Sr3PdMnO6 (R-3c)

The starting structure is that of Sr3InRhO6 (R-3c), with In replaced by Mn, and Rh replaced by Pd.

VASP relaxed the atoms and the lattice in PBE+U, with PBE PAW potentials (O, Mn_pv, Sr_sv, Pd), a 520 eV cutoff, Gaussian smearing of 0.05 eV, U = 3.9 eV on Mn d and 4×4×4 k-points along the computed cell's own vectors. r2SCAN was run once at that geometry, with no U, from the same starting spins. The spins are collinear and spin–orbit coupling is left out, so no moment has an orbital part. An atom's moment is the part within a sphere round it, so the atoms' moments needn't add up to the cell's. In a test, such moments on V to Ni lay typically 0.2 to 0.4 μB from measured ordered moments. In a test, a search of spin orders like the one below ended with antiparallel spins for three in four known antiferromagnets, and with parallel ones for seven in eight ferromagnets.

Computing times, on virtual CPUs of a shared server
Method | k-points | Work | Runs | Total CPU time
PBE+U (VASP) | 4×4×4 | 1 cell of 22 atoms, relaxed | 4 | 79 min
r2SCAN (VASP) | 4×4×4 | 1 cell of 22 atoms, fixed geometry | 1 | 40 min
A total includes any relaxation, mostly from another method's geometry, and further runs for band edges, spin states, other properties or references, whose cells and meshes can differ.

The PBE+U formation energy is against the pure elements, each relaxed by the same method but with no U on Mn. It includes the fitted corrections of Wang et al. (2021) that the Materials Project uses: −0.687 eV for each O and −1.668 eV for each Mn. In a test on known compounds, such values lay typically 0.05 eV per atom from measured enthalpies, and over 0.18 in one case of ten. It doesn't show whether the crystal is stable against other compounds.

The crystal is trigonal (R-3c). Its 22-atom cell in fractional coordinates:
a, b, c = 6.778, 6.778, 6.778 Å; α, β, γ = 91.86°, 91.86°, 91.86°
O 0.0434 0.912 0.7141
O 0.088 0.2859 0.9566
O 0.588 0.4566 0.7859
O 0.4566 0.7859 0.588
O 0.7859 0.588 0.4566
O 0.912 0.7141 0.0434
O 0.5434 0.2141 0.412
O 0.9566 0.088 0.2859
O 0.412 0.5434 0.2141
O 0.2141 0.412 0.5434
O 0.7141 0.0434 0.912
O 0.2859 0.9566 0.088
Mn 0.25 0.25 0.25
Mn 0.75 0.75 0.75
Sr 0.25 0.615 0.885
Sr 0.615 0.885 0.25
Sr 0.115 0.75 0.385
Sr 0.385 0.115 0.75
Sr 0.75 0.385 0.115
Sr 0.885 0.25 0.615
Pd 0.5 0.5 0.5
Pd 0 0 0

Spin moments in μB, in the same order of atoms:
PBE+U: −0.02 0.02 −0.02 −0.02 −0.02 −0.02 0.02 0.02 0.02 0.02 −0.02 0.02 4.58 −4.58 0.00 0.00 0.00 0.00 0.00 0.00 0.00 0.00
r2SCAN: −0.04 0.04 −0.04 −0.04 −0.04 −0.04 0.04 0.04 0.04 0.04 −0.04 0.04 4.48 −4.48 0.00 0.00 0.00 0.00 0.00 0.00 0.00 0.00

Property | Method and value
Net spin moment of the 22-atom cell | PBE+U gives 0.00 μB, r2SCAN gives 0.00 μB
Formation energy | PBE+U gives −2.429 eV/atom
Volume | PBE+U gives 14.13 Å³ per atom

In PBE+U the state given has antiparallel spins that cancel, and a gap at the computed k-points. Its spins started with sizes of 5 μB on Mn. The crystal was first relaxed from a start with parallel spins, and one other pattern of signs was then tried at that geometry. That lay 2 meV per atom of Mn below the first state, so it was relaxed in its turn and is the one given. The first had parallel spins, with a net moment of 10.00 μB for this cell. So small a difference leaves the true order open. The relaxation kept the symmetry of the atoms and their starting spins. Any distortions of under 0.02 Å were then averaged out.